Relaxed structures: BaLu2O4

In BaLu2O4, one O atom in 16 was replaced by P or S. All runs used one cell of 28 atoms, in which the atoms and the lattice relaxed.

BaLu2O4 (I41/amd), relaxed in HSE06:
{"group": "I4_1/amd", "origin": 2, "cell": {"a": 6.933, "c": 9.798}, "sites": [["Ba", "4a", 0, 0.25, 0.875], ["Lu", "8d", 0, 0, 0.5], ["O", "16h", 0, 0.0421, 0.2709]]}

BaLu2O4 (started in I41/amd), relaxed in PBEsol:
{"group": "Fd-3m", "origin": 2, "cell": {"a": 9.731}, "sites": [["Ba", "8b", 0.125, 0.125, 0.625], ["Lu", "16c", 0, 0, 0], ["O", "32e", 0.0211, 0.0211, 0.2289]]}

BaLu2O4 (I41/amd), relaxed in r2SCAN:
{"group": "I4_1/amd", "origin": 2, "cell": {"a": 6.921, "c": 9.786}, "sites": [["Ba", "4a", 0, 0.25, 0.875], ["Lu", "8d", 0, 0, 0.5], ["O", "16h", 0, 0.0428, 0.2714]]}

P substituting for O in BaLu2O4 (I41/amd), 1 in 16, spin-polarized, relaxed in HSE06:
28
Lattice="0 4.9943 -4.9943 -0.0449 4.9136 4.9136 9.8643 -0.0448 -0.0448" pbc="T T T"
Lu 8.647 3.737 -3.604
O 6.389 3.684 -3.373
Ba 2.452 2.522 -2.473
O 1.504 6.315 -1.582
O 8.487 3.598 -1.397
Lu 8.647 1.39 -1.257
O 6.389 1.622 -1.311
Lu 3.684 6.156 -1.303
Lu 6.154 3.799 -1.195
O 3.927 3.936 -1.058
O 5.915 6.048 -0.962
Ba -0.007 5.125 0.131
O 8.927 0.934 0.934
O 0.985 8.804 0.863
O 3.844 5.994 1
O 5.915 4.032 1.053
Lu 1.278 1.175 1.175
Lu 3.684 3.691 1.161
Lu 6.13 6.231 1.237
O 1.504 3.412 1.321
O 3.669 1.391 1.391
O 8.347 6.485 1.49
Ba 6.867 1.928 1.928
O 3.47 3.414 3.414
Lu 1.307 3.601 3.601
P 8.452 3.601 3.601
O 0.985 5.857 3.81
Ba 5.033 4.732 4.732

P substituting for O in BaLu2O4 (I41/amd), 1 in 16, spin-polarized, relaxed in PBEsol:
28
Lattice="0 4.9565 -4.9565 -0.0382 4.8678 4.8678 9.7703 -0.0381 -0.0381" pbc="T T T"
Lu 8.572 3.717 -3.578
O 6.331 3.677 -3.331
Ba 2.422 2.516 -2.44
O 1.487 6.245 -1.591
O 8.418 3.575 -1.381
O 6.331 1.626 -1.28
Lu 3.652 6.109 -1.292
Lu 8.572 1.379 -1.239
Lu 6.113 3.786 -1.17
O 3.902 3.911 -1.045
O 5.865 6.023 -0.938
Ba 0.003 5.089 0.132
O 0.979 8.712 0.83
O 8.858 0.934 0.934
O 3.798 5.948 0.992
O 5.865 4.019 1.066
Lu 1.285 1.156 1.156
Lu 3.652 3.665 1.153
Lu 6.072 6.196 1.239
O 1.487 3.366 1.288
O 3.654 1.378 1.378
O 8.266 6.435 1.478
Ba 6.786 1.898 1.898
O 3.422 3.381 3.381
Lu 1.273 3.559 3.559
P 8.35 3.576 3.576
O 0.979 5.786 3.755
Ba 5.008 4.672 4.672

P substituting for O in BaLu2O4 (I41/amd), 1 in 16, spin-polarized, relaxed in r2SCAN:
28
Lattice="0 4.9847 -4.9847 -0.0398 4.8975 4.8975 9.8451 -0.0397 -0.0397" pbc="T T T"
Lu 8.635 3.738 -3.596
O 6.383 3.702 -3.342
Ba 2.441 2.535 -2.449
O 1.508 6.278 -1.606
O 8.482 3.595 -1.389
O 6.383 1.643 -1.283
Lu 3.68 6.142 -1.3
Lu 8.635 1.389 -1.246
Lu 6.161 3.812 -1.173
O 3.942 3.938 -1.047
O 5.904 6.061 -0.936
Ba 0.004 5.124 0.14
O 0.979 8.762 0.83
O 8.931 0.937 0.937
O 3.825 5.982 0.997
O 5.904 4.049 1.076
Lu 1.291 1.158 1.158
Lu 3.68 3.685 1.158
O 1.508 3.378 1.293
Lu 6.114 6.235 1.25
O 3.68 1.385 1.385
O 8.317 6.479 1.494
Ba 6.834 1.902 1.902
O 3.442 3.395 3.395
Lu 1.288 3.575 3.575
P 8.424 3.592 3.592
O 0.979 5.814 3.777
Ba 5.038 4.694 4.694

S substituting for O in BaLu2O4 (I41/amd), 1 in 16, relaxed in HSE06:
28
Lattice="0 4.9674 -4.9674 -0.0183 4.9198 4.9198 9.8605 -0.0183 -0.0183" pbc="T T T"
Lu 8.663 3.737 -3.606
O 6.398 3.665 -3.372
Ba 2.464 2.521 -2.446
O 1.5 6.328 -1.527
O 8.485 3.579 -1.389
O 6.398 1.595 -1.303
Lu 3.692 6.162 -1.257
Lu 8.663 1.361 -1.231
Lu 6.165 3.786 -1.182
O 3.933 3.939 -1.028
O 5.925 6.034 -0.931
Ba -0.003 5.072 0.105
O 1.026 8.808 0.919
O 8.938 0.974 0.974
O 3.87 6 1.033
O 5.925 4.036 1.066
Lu 1.278 1.2 1.2
Lu 3.692 3.711 1.194
Lu 6.155 6.227 1.26
O 3.65 1.416 1.416
O 1.5 3.44 1.36
O 8.384 6.473 1.505
Ba 6.886 1.954 1.954
O 3.474 3.443 3.443
Lu 1.3 3.638 3.638
S 8.486 3.62 3.62
O 1.026 5.887 3.841
Ba 5.009 4.778 4.778

S substituting for O in BaLu2O4 (I41/amd), 1 in 16, relaxed in PBEsol:
28
Lattice="0 4.9305 -4.9305 -0.0157 4.8758 4.8758 9.7759 -0.0157 -0.0157" pbc="T T T"
Lu 8.592 3.715 -3.577
O 6.347 3.655 -3.333
Ba 2.438 2.512 -2.419
O 1.485 6.262 -1.535
O 8.422 3.556 -1.374
O 6.347 1.597 -1.276
Lu 8.592 1.353 -1.216
Lu 6.125 3.771 -1.159
Lu 3.661 6.114 -1.25
O 3.912 3.912 -1.019
O 5.879 6.007 -0.911
Ba 0.004 5.039 0.109
O 1.016 8.72 0.888
O 8.875 0.972 0.972
O 3.827 5.953 1.023
O 5.879 4.02 1.076
Lu 1.28 1.179 1.179
Lu 3.661 3.681 1.183
O 1.485 3.395 1.331
Lu 6.099 6.19 1.26
O 3.637 1.401 1.401
O 8.305 6.423 1.492
Ba 6.808 1.92 1.92
O 3.432 3.408 3.408
Lu 1.274 3.595 3.595
S 8.391 3.589 3.589
O 1.016 5.819 3.79
Ba 4.981 4.721 4.721

S substituting for O in BaLu2O4 (I41/amd), 1 in 16, relaxed in r2SCAN:
28
Lattice="0 4.9596 -4.9596 -0.0138 4.9039 4.9039 9.8421 -0.0138 -0.0138" pbc="T T T"
Lu 8.65 3.739 -3.595
O 6.393 3.682 -3.342
Ba 2.454 2.534 -2.426
O 1.503 6.295 -1.552
O 8.481 3.578 -1.382
O 6.393 1.617 -1.278
Lu 3.687 6.149 -1.257
Lu 8.65 1.365 -1.221
Lu 6.169 3.799 -1.161
O 3.948 3.941 -1.019
O 5.915 6.046 -0.908
Ba 0.005 5.073 0.114
O 1.021 8.769 0.886
O 8.94 0.976 0.976
O 3.853 5.988 1.028
O 5.915 4.052 1.087
Lu 1.29 1.182 1.182
Lu 3.687 3.703 1.19
O 1.503 3.407 1.335
Lu 6.14 6.231 1.271
O 3.663 1.409 1.409
O 8.355 6.469 1.509
Ba 6.851 1.928 1.928
O 3.449 3.423 3.423
Lu 1.284 3.612 3.612
S 8.452 3.611 3.611
O 1.021 5.846 3.809
Ba 5.019 4.738 4.738
